SrSiNbVO8 (P3)

This crystal was modelled from SrSiV2O8 (P-3) by replacing 50% of the V by Bi in an ordered pattern, then replacing Bi by Nb.

Method
We optimised the atoms and lattice with plane-wave PBEsol in Quantum ESPRESSO, keeping the symmetry. We then ran the hybrid HSE06 (VASP) on the result.

Computing times, on virtual CPUs of a shared Intel Xeon server
Method | k-points | One run
PBEsol (Quantum ESPRESSO) | 5×5×4 | 2.4 min on 4 CPUs
mBEEF (VASP) | 5×5×4 | not given
r2SCAN (GPAW) | 5×5×4 | not given
LC-ωPBE (VASP) | 3×3×2 | not given
HSE06 (VASP) | 3×3×3 | not given
One run is the wall time to compute the 12-atom cell from scratch, at fixed geometry with those k-points, plus any analysis of its bands, orbitals and charges, which differs between methods. Semilocal runs correct the energies, forces and stresses of HSE06 (VASP) for a coarse k-mesh, and a single run's time leaves them out.

An atom moved by 0.8 Å as the cell relaxed, so its bonds may not be those that it was built with. A machine-learned potential finds that this structure, once disturbed, distorts and gains at least 10 meV per atom. The relaxed crystal lies within 0.1 Å of the higher symmetry P3m1. In a test of crystals so near a higher symmetry, about one in twenty had stopped over 1 meV per atom short of its minimum. The HSE06 k-mesh is coarse, which can put its gap about 0.05 eV off.

Structure
data_SrSiNbVO8
_symmetry_space_group_name_H-M 'P3'
_symmetry_Int_Tables_number 143
_cell_length_a 5.43
_cell_length_b 5.43
_cell_length_c 6.51
_cell_angle_alpha 90
_cell_angle_beta 90
_cell_angle_gamma 120
loop_
_atom_site_label
_atom_site_fract_x
_atom_site_fract_y
_atom_site_fract_z
O1 0.3333 0.6667 0.9848
O2 0.6667 0.3333 0.9925
O3 0.1484 0.2929 0.3406
O4 0.3092 0.1534 0.6673
Si1 0 0 0.5048
Nb1 0.3333 0.6667 0.2578
V1 0.6667 0.3333 0.7405
Sr1 0 0 0.9958

Properties
Property | Method and value
Band gap (eV) | PBEsol gives 3.04, HSE06 gives 4.54
Formation energy (eV/atom) | PBEsol gives −2.704
Volume per atom (Å³) | PBEsol gives 13.85
Harmonic-mean electron mass (m_e) | HSE06 gives 3.946

In PBEsol the gap is indirect; the valence edge is mainly O p; the conduction edge is mainly V d. LC-ωPBE typically makes a semiconductor's gap 4.5 eV too wide. The hybrid LC-ωPBE in the program VASP disagrees on the band gap, giving 10.08 eV.

Stability
At 0 K, the machine-learned potential PET-OMat-S finds it unstable, with imaginary vibration at the zone centre (down to 40i cm⁻¹).